Relaxed structures: In2GaPSb2

In In2GaPSb2, every Ga atom was replaced by B or Al. Each began in the structure of In2GaPSb2, and the atoms and the lattice relaxed within its symmetry.

In2GaPSb2 (I-4m2), relaxed in r2SCAN (VASP):
{"group": "I-4m2", "cell": {"a": 4.378, "c": 18.65}, "sites": [["Ga", "2b", 0, 0, 0.5], ["In", "4e", 0, 0, 0.1743], ["P", "2d", 0, 0.5, 0.75], ["Sb", "4f", 0, 0.5, 0.081]]}

In2GaPSb2 (I-4m2), relaxed in LDA (CP2K):
{"group": "I-4m2", "cell": {"a": 4.324, "c": 18.402}, "sites": [["Ga", "2b", 0, 0, 0.5], ["In", "4e", 0, 0, 0.1742], ["P", "2d", 0, 0.5, 0.75], ["Sb", "4f", 0, 0.5, 0.081]]}

In2BPSb2 (I-4m2), relaxed in r2SCAN (VASP):
{"group": "I-4m2", "cell": {"a": 4.119, "c": 18.355}, "sites": [["B", "2b", 0, 0, 0.5], ["In", "4e", 0, 0, 0.1683], ["P", "2d", 0, 0.5, 0.75], ["Sb", "4f", 0, 0.5, 0.0673]]}

In2BPSb2 (I-4m2), relaxed in LDA (CP2K):
{"group": "I-4m2", "cell": {"a": 4.062, "c": 18.123}, "sites": [["B", "2b", 0, 0, 0.5], ["In", "4e", 0, 0, 0.168], ["P", "2d", 0, 0.5, 0.75], ["Sb", "4f", 0, 0.5, 0.0669]]}

In2AlPSb2 (I-4m2), relaxed in LDA (CP2K):
{"group": "I-4m2", "cell": {"a": 4.333, "c": 18.416}, "sites": [["Al", "2b", 0, 0, 0.5], ["In", "4e", 0, 0, 0.1745], ["P", "2d", 0, 0.5, 0.75], ["Sb", "4f", 0, 0.5, 0.0814]]}

In2AlPSb2 (I-4m2), held on the lattice of In2GaPSb2, relaxed in r2SCAN (VASP):
{"group": "I-4m2", "cell": {"a": 4.382, "c": 18.624}, "sites": [["Al", "2b", 0, 0, 0.5], ["In", "4e", 0, 0, 0.1746], ["P", "2d", 0, 0.5, 0.75], ["Sb", "4f", 0, 0.5, 0.0815]]}

In2AlPSb2 (I-4m2), held on the lattice of In2GaPSb2, relaxed in LDA (CP2K):
{"group": "I-4m2", "cell": {"a": 4.329, "c": 18.364}, "sites": [["Al", "2b", 0, 0, 0.5], ["In", "4e", 0, 0, 0.1745], ["P", "2d", 0, 0.5, 0.75], ["Sb", "4f", 0, 0.5, 0.0814]]}
